Triclinic BPS3O from first principles

BPS3O was derived from BPO4 (I-4) by replacing 75% of the O by S in an ordered pattern.

Method
The geometry is from PBEsol (VASP, 520 eV cutoff). Values from the machine-learned potential MACE-MPA-0 follow a separate relaxation.

Computing times, on virtual CPUs of a shared server
Method | k-points | One run
PBEsol (VASP) | 8×8×8 | 5 min on 1 CPU
MACE-MPA-0 | n/a | under 1 s on 1 CPU
One run is the wall time to compute the 6-atom cell from scratch, at fixed geometry with those k-points, plus any analysis of its bands, orbitals and charges, which differs between methods.

The formation energy's elemental references include orthorhombic P and the S8 molecule. In PBEsol, the conduction edge lies off the points of symmetry and was only roughly located, which at times puts the electron mass 10% or more off.

Properties
Property | PBEsol | MACE-MPA-0
Band gap (eV) | 2.54 | n/a
Formation energy (eV/atom) | −0.749 | −0.694
Volume per atom (Å³) | 16.77 | 17.55
Mean static permittivity | 7.9 | n/a
Bulk modulus (GPa) | 44 | 41
Harmonic-mean electron mass (m_e) | 0.589 | n/a
Mean electronic permittivity | 5.58 | n/a
Shear modulus (GPa) | 36 | 29
Debye temperature from elasticity (K) | 479 | 436

In PBEsol the gap is nearly direct; the valence edge is mainly S p.

Stability
At 0 K, PBEsol finds no imaginary vibration at the zone centre, though MACE-MPA-0 finds a vibration that is very soft or unstable. Its PBEsol energy of mixing from BPO4 and BPS4 in the I-4 structure is +100 meV/atom.

Structure
The crystal is triclinic (P1). Its primitive cell in extended XYZ format, in Å:
6
Lattice="-2.3686 2.6649 3.7761 2.5789 -2.6646 3.9171 2.3495 2.6454 -3.7759" pbc="T T T"
B 2.631 -0.101 1.91
S 1.309 1.043 1.066
S 1.012 3.791 -0.814
S 1.482 -1.363 2.776
O 1.297 1.968 4.848
P 2.466 2.589 3.959

B has 1 O at 1.46 and 3 S at 1.91 to 1.96 Å; P has 1 O at 1.59 and 3 S at 2.03 to 2.06 Å.